Relaxed structures: Pd3Tl

Biaxial strain was applied to Pd3Tl in the (110) plane. Positive strain is tensile. The atoms and the rest of the lattice relaxed, so that the only stress is the imposed one.

Pd3Tl (I4/mmm), relaxed in MS2 (VASP):
{"group": "I4/mmm", "cell": {"a": 4.119, "c": 15.25}, "sites": [["Pd", "4c", 0, 0.5, 0], ["Pd", "4d", 0, 0.5, 0.25], ["Pd", "4e", 0, 0, 0.3744], ["Tl", "4e", 0, 0, 0.1254]]}

Pd3Tl (I4/mmm), +0.5% biaxial strain in the (110) plane, relaxed in PBEsol (VASP):
{"group": "Fmmm", "cell": {"a": 5.766, "b": 5.829, "c": 15.407}, "sites": [["Pd", "8e", 0.25, 0.25, 0], ["Pd", "8f", 0.25, 0.25, 0.25], ["Pd", "8i", 0, 0, 0.1258], ["Tl", "8i", 0, 0, 0.3747]]}

Pd3Tl (I4/mmm), +0.5% biaxial strain in the (110) plane, relaxed in MS2 (VASP):
{"group": "Fmmm", "cell": {"a": 5.791, "b": 5.854, "c": 15.326}, "sites": [["Pd", "8e", 0.25, 0.25, 0], ["Pd", "8f", 0.25, 0.25, 0.25], ["Pd", "8i", 0, 0, 0.3744], ["Tl", "8i", 0, 0, 0.1254]]}

Pd3Tl (I4/mmm), +1% biaxial strain in the (110) plane, relaxed in PBEsol (VASP):
{"group": "Fmmm", "cell": {"a": 5.735, "b": 5.858, "c": 15.484}, "sites": [["Pd", "8e", 0.25, 0.25, 0], ["Pd", "8f", 0.25, 0.25, 0.25], ["Pd", "8i", 0, 0, 0.3741], ["Tl", "8i", 0, 0, 0.1252]]}

Pd3Tl (I4/mmm), +1% biaxial strain in the (110) plane, relaxed in MS2 (VASP):
{"group": "Fmmm", "cell": {"a": 5.759, "b": 5.883, "c": 15.403}, "sites": [["Pd", "8e", 0.25, 0.25, 0], ["Pd", "8f", 0.25, 0.25, 0.25], ["Pd", "8i", 0, 0, 0.1257], ["Tl", "8i", 0, 0, 0.3747]]}

Pd3Tl (I4/mmm), +1.5% biaxial strain in the (110) plane, relaxed in PBEsol (VASP):
{"group": "Fmmm", "cell": {"a": 5.705, "b": 5.887, "c": 15.56}, "sites": [["Pd", "8e", 0.25, 0.25, 0], ["Pd", "8f", 0.25, 0.25, 0.25], ["Pd", "8i", 0, 0, 0.1259], ["Tl", "8i", 0, 0, 0.3748]]}

Pd3Tl (I4/mmm), +1.5% biaxial strain in the (110) plane, relaxed in MS2 (VASP):
{"group": "Fmmm", "cell": {"a": 5.728, "b": 5.913, "c": 15.479}, "sites": [["Pd", "8e", 0.25, 0.25, 0], ["Pd", "8f", 0.25, 0.25, 0.25], ["Pd", "8i", 0, 0, 0.3743], ["Tl", "8i", 0, 0, 0.1253]]}

Pd3Tl (I4/mmm), +1.5% biaxial strain in the (110) plane, other dimensions held, relaxed in PBEsol (VASP):
{"group": "Fmmm", "cell": {"a": 5.8, "b": 5.887, "c": 15.56}, "sites": [["Pd", "8e", 0.25, 0.25, 0], ["Pd", "8f", 0.25, 0.25, 0.25], ["Pd", "8i", 0, 0, 0.3741], ["Tl", "8i", 0, 0, 0.1253]]}

Pd3Tl (I4/mmm), +1.5% biaxial strain in the (110) plane, other dimensions held, relaxed in MS2 (VASP):
{"group": "Fmmm", "cell": {"a": 5.825, "b": 5.913, "c": 15.479}, "sites": [["Pd", "8e", 0.25, 0.25, 0], ["Pd", "8f", 0.25, 0.25, 0.25], ["Pd", "8i", 0, 0, 0.3743], ["Tl", "8i", 0, 0, 0.1254]]}
